Relaxed structures: In3Te4

Biaxial strain was applied to In3Te4 in the (0001) plane. Positive strain is tensile. The atoms and the rest of the lattice relaxed, so that the only stress is the imposed one.

In3Te4 (R-3m), relaxed in LDA (SIESTA):
{"group": "R-3m", "cell": {"a": 4.261, "c": 39.504}, "sites": [["In", "3a", 0, 0, 0], ["In", "6c", 0, 0, 0.4278], ["Te", "6c", 0, 0, 0.1319], ["Te", "6c", 0, 0, 0.2893]]}

In3Te4 (R-3m), +0.8% biaxial strain in the (0001) plane, relaxed in PBE+D3(BJ) (VASP):
{"group": "R-3m", "cell": {"a": 4.319, "c": 39.548}, "sites": [["In", "3a", 0, 0, 0], ["In", "6c", 0, 0, 0.428], ["Te", "6c", 0, 0, 0.1319], ["Te", "6c", 0, 0, 0.2893]]}

In3Te4 (R-3m), +0.8% biaxial strain in the (0001) plane, relaxed in LDA (SIESTA):
{"group": "R-3m", "cell": {"a": 4.295, "c": 39.121}, "sites": [["In", "3a", 0, 0, 0], ["In", "6c", 0, 0, 0.4281], ["Te", "6c", 0, 0, 0.1322], ["Te", "6c", 0, 0, 0.2892]]}

In3Te4 (R-3m), +1.6% biaxial strain in the (0001) plane, relaxed in PBE+D3(BJ) (VASP):
{"group": "R-3m", "cell": {"a": 4.354, "c": 39.167}, "sites": [["In", "3a", 0, 0, 0], ["In", "6c", 0, 0, 0.4283], ["Te", "6c", 0, 0, 0.1322], ["Te", "6c", 0, 0, 0.2892]]}

In3Te4 (R-3m), +1.6% biaxial strain in the (0001) plane, relaxed in LDA (SIESTA):
{"group": "R-3m", "cell": {"a": 4.329, "c": 38.708}, "sites": [["In", "3a", 0, 0, 0], ["In", "6c", 0, 0, 0.4284], ["Te", "6c", 0, 0, 0.1326], ["Te", "6c", 0, 0, 0.289]]}

In3Te4 (R-3m), +2.4% biaxial strain in the (0001) plane, relaxed in PBE+D3(BJ) (VASP):
{"group": "R-3m", "cell": {"a": 4.388, "c": 38.763}, "sites": [["In", "3a", 0, 0, 0], ["In", "6c", 0, 0, 0.4287], ["Te", "6c", 0, 0, 0.1325], ["Te", "6c", 0, 0, 0.289]]}

In3Te4 (R-3m), +2.4% biaxial strain in the (0001) plane, relaxed in LDA (SIESTA):
{"group": "R-3m", "cell": {"a": 4.363, "c": 38.275}, "sites": [["In", "3a", 0, 0, 0], ["In", "6c", 0, 0, 0.4287], ["Te", "6c", 0, 0, 0.133], ["Te", "6c", 0, 0, 0.2888]]}

In3Te4 (R-3m), +2.4% biaxial strain in the (0001) plane, other dimensions held, relaxed in PBE+D3(BJ) (VASP):
{"group": "R-3m", "cell": {"a": 4.388, "c": 39.918}, "sites": [["In", "3a", 0, 0, 0], ["In", "6c", 0, 0, 0.4275], ["Te", "6c", 0, 0, 0.1304], ["Te", "6c", 0, 0, 0.2899]]}

In3Te4 (R-3m), +2.4% biaxial strain in the (0001) plane, other dimensions held, relaxed in LDA (SIESTA):
{"group": "R-3m", "cell": {"a": 4.363, "c": 39.506}, "sites": [["In", "3a", 0, 0, 0], ["In", "6c", 0, 0, 0.4276], ["Te", "6c", 0, 0, 0.1307], ["Te", "6c", 0, 0, 0.2898]]}
